Relaxed structures: ZrTaC2

In ZrTaC2, every Ta atom was replaced by V or Hf. Each began in the structure of ZrTaC2, and the atoms and the lattice relaxed within its symmetry.

ZrHfC2 (P4/mmm), held on the lattice of ZrTaC2, relaxed in r2SCAN:
{"group": "P4/mmm", "cell": {"a": 3.242, "c": 4.555}, "sites": [["C", "1b", 0, 0, 0.5], ["C", "1c", 0.5, 0.5, 0], ["Hf", "1a", 0, 0, 0], ["Zr", "1d", 0.5, 0.5, 0.5]]}
